Crystal record: LaSc2InN4 (Pmmm)

LaSc2InN4 was modelled from YSc2InN4 (Pmmm; itself made from ScN by substitution) by replacing Y by La.

How was it computed?
Our DFT code relaxed the cell in r2SCAN, with our DFT code's soft PAW datasets, plane waves to 500 eV, Gaussian smearing of 0.1 eV. That geometry also served for the hybrid HSE06 (VASP). A copy was also relaxed with PBEsol (our DFT code) and the machine-learned potential PET-OMat-S.

Computing times, on virtual CPUs of a shared AMD EPYC server
Method | k-points | One run
r2SCAN (our DFT code) | 11×8×6 | 96 s on 1 CPU
PBEsol (our DFT code) | 11×8×6 | 44 s on 1 CPU
MGGAC (VASP) | 11×8×6 | not given
HSEsol (our DFT code) | 6×4×3 | 67 s on 1 CPU
HSE06 (VASP) | 6×4×3 | not given
PET-OMat-S | n/a | under 1 s on 1 CPU
One run is the wall time to compute the 8-atom cell from scratch, at fixed geometry with those k-points, plus any analysis of its bands, orbitals and charges, which differs between methods.

A machine-learned potential finds that this structure, once disturbed, distorts and gains at least 31 meV per atom.

Where are the atoms?
The crystal is orthorhombic (Pmmm). Its primitive cell in fractional coordinates:
a, b, c = 3.342, 4.898, 6.663 Å; α, β, γ = 90°, 90°, 90°
N 0 0.5 0.7301
N 0.5 0 0.5
N 0 0.5 0.2699
N 0.5 0 0
Sc 0 0 0.7362
Sc 0 0 0.2638
La 0.5 0.5 0
In 0.5 0.5 0.5

La has 6 N at 2.45 to 2.46 Å; Sc has 6 N at 2.30 to 2.45 Å; In has 6 N at 2.27 to 2.45 Å.

What does the calculation predict?
Method | Band gap (eV) | Formation energy (eV/atom) | Volume per atom (Å³) | Highest TO phonon at Γ (cm⁻¹)
r2SCAN | 0.19 | −1.267 | 13.64 | n/a
HSE06 | 0.87 | n/a | n/a | n/a
PBEsol | 0.00 | −1.154 | 13.38 | 598
PET-OMat-S | n/a | −1.101 | 13.80 | 577

What is known of its stability?
At 0 K, PBEsol finds it unstable, with imaginary vibration at the zone centre (down to 262i cm⁻¹).